Relaxed structures: CoPtSn8

In CoPtSn8, every Sn atom was replaced by Ga, Ge or Pb. Each began in the structure of CoPtSn8, and the atoms and the lattice relaxed within its symmetry.

CoPtGa8 (Cmmm), relaxed in PBEsol (GPAW):
{"group": "Cmmm", "cell": {"a": 5.643, "b": 11.083, "c": 5.622}, "sites": [["Co", "2d", 0, 0, 0.5], ["Ga", "16r", 0.2391, 0.1338, 0.2593], ["Pt", "2b", 0, 0.5, 0]]}

CoPtGe8 (C222), relaxed in PBEsol (GPAW):
{"group": "C222", "cell": {"a": 5.78, "b": 9.955, "c": 5.762}, "sites": [["Co", "2d", 0, 0, 0.5], ["Ge", "8l", 0.1535, 0.1297, 0.1733], ["Ge", "8l", 0.1758, 0.3738, 0.6509], ["Pt", "2b", 0, 0.5, 0]]}

CoPtPb8 (C222), relaxed in PBEsol (GPAW):
{"group": "C222", "cell": {"a": 6.586, "b": 12.041, "c": 6.515}, "sites": [["Co", "2d", 0, 0, 0.5], ["Pb", "8l", 0.1661, 0.1235, 0.1826], ["Pb", "8l", 0.1812, 0.3788, 0.6685], ["Pt", "2b", 0, 0.5, 0]]}

CoPtGa8 (Cmmm), held on the lattice of CoPtSn8, relaxed in r2SCAN (VASP):
{"group": "Cmmm", "cell": {"a": 6.349, "b": 11.448, "c": 6.31}, "sites": [["Co", "2d", 0, 0, 0.5], ["Ga", "16r", 0.2407, 0.1228, 0.2629], ["Pt", "2b", 0, 0.5, 0]]}

CoPtGa8 (Cmmm), held on the lattice of CoPtSn8, relaxed in PBEsol (GPAW):
{"group": "Cmmm", "cell": {"a": 6.312, "b": 11.317, "c": 6.266}, "sites": [["Co", "2d", 0, 0, 0.5], ["Ga", "16r", 0.2404, 0.1244, 0.2617], ["Pt", "2b", 0, 0.5, 0]]}
